Crystal record: Mg2Sn2Se3Te (Amm2)

Mg2Sn2Se3Te was modelled from Pb2Sn2S3Te (Amm2; itself made from PbS by substitution) by replacing S by Se, then replacing Pb by Mg.

Method
Structure relaxed by r2SCAN+rVV10 in our DFT code. Relaxed separately: rVV10 (our DFT code).

Computing times, on virtual CPUs of a shared AMD EPYC server
Method | k-points | One run
r2SCAN+rVV10 (our DFT code) | 4×9×9 | 2 min on 1 CPU
r2SCAN+rVV10 (VASP) | 4×9×9 | not given
rVV10 (our DFT code) | 4×9×9 | 90 s on 1 CPU
HSE06 (our DFT code) | 4×9×9 | 62 s on 12 CPUs
One run is the wall time to compute the 8-atom cell from scratch, at fixed geometry with those k-points, plus any analysis of its bands, orbitals and charges, which differs between methods.

A machine-learned potential finds that this structure, once disturbed, distorts and gains at least 95 meV per atom. The density of states is a broadened average over interpolated bands, and can be 20% or more from the value at the Fermi level itself.

Structure
Orthorhombic, Amm2 (No. 38), with a = 8.380 Å, b = 4.115 Å, c = 12.233 Å
Se 2b (1/2, 0, 0.3506), 4c (0.252, 0, 0.6354)
Sn 4c (0.265, 0, 0.8609)
Te 2a (0, 0, 0.3722)
Mg 2b (1/2, 0, 0.1419), 2a (0, 0, 0.1426)

Properties
Property | Method and value
Formation energy (eV/atom) | r2SCAN+rVV10 gives −0.677, rVV10 gives −0.587
Volume per atom (Å³) | r2SCAN+rVV10 gives 26.37, rVV10 gives 27.83
Density of states at E_F (states/eV per atom) | r2SCAN+rVV10 gives 0.01, rVV10 gives 0.04

It has no band gap in r2SCAN+rVV10.